Mg4LaAl3 (P4/mmm)

Mg4LaAl3 was modelled from Mg4LaGa3 (P4/mmm) by replacing Ga by Al.

Method
Our DFT code relaxed the cell in r2SCAN, with our DFT code's soft PAW datasets, plane waves to 500 eV, Gaussian smearing of 0.1 eV. A copy was also relaxed with the hybrid HSE06 (our DFT code), PBEsol (our DFT code) and the machine-learned potential PET-OMat-S.

Computing times, on virtual CPUs of a shared AMD EPYC server
Method | k-points | One run
r2SCAN (our DFT code) | 8×8×4 | 35 s on 1 CPU
r2SCAN (VASP) | 8×8×4 | not given
PBEsol (our DFT code) | 8×8×4 | 36 s on 1 CPU
r2SCAN+SOC (our DFT code) | 8×8×4 | 64 s on 1 CPU
MS1 (VASP) | 8×8×4 | not given
HSE06 (our DFT code) | 7×7×3 | 42 s on 2 CPUs
PET-OMat-S | n/a | 1 s on 1 CPU
One run is the wall time to compute the 8-atom cell from scratch, at fixed geometry with those k-points, plus any analysis of its bands, orbitals and charges, which differs between methods.

HSE06 tends to make a metal's bands too wide and its moments too large, so a GGA is often nearer to measurement. The density of states is a broadened average over interpolated bands, and can be 20% or more from the value at the Fermi level itself.

Structure
The crystal is tetragonal (P4/mmm). Its primitive cell in POSCAR format:
Mg4LaAl3
1.0
4.5988 0 0
0 4.5988 0
0 0 9.1225
Mg Al La
4 3 1
Direct
0 0.5 0.3213
0 0.5 0.6787
0.5 0 0.3213
0.5 0 0.6787
0 0 0.5
0.5 0.5 0.1359
0.5 0.5 0.8641
0 0 0

Properties
Property | Method and value
Formation energy (eV/atom) | r2SCAN gives −0.146, HSE06 gives −0.161, PBEsol gives −0.096, PET-OMat-S gives −0.120
Volume per atom (Å³) | r2SCAN gives 24.12, HSE06 gives 24.09, PBEsol gives 23.64, PET-OMat-S gives 24.05
Bulk modulus (GPa) | r2SCAN gives 50, HSE06 gives 49, PBEsol gives 49, PET-OMat-S gives 47
Density of states at E_F (states/eV per atom) | r2SCAN gives 0.36, HSE06 gives 0.33, PBEsol gives 0.39
Shear modulus (GPa) | r2SCAN gives 32, HSE06 gives 31, PBEsol gives 28, PET-OMat-S gives 30
Debye temperature from elasticity (K) | r2SCAN gives 391, HSE06 gives 382, PBEsol gives 368, PET-OMat-S gives 381
Highest phonon at Γ (cm⁻¹) | HSE06 gives 401, PBEsol gives 399, PET-OMat-S gives 390

It has no band gap in r2SCAN, and the states at the Fermi level are mainly Al p and La d. It has none in HSE06 either.

Stability
At 0 K, PBEsol finds no imaginary vibration at the zone centre.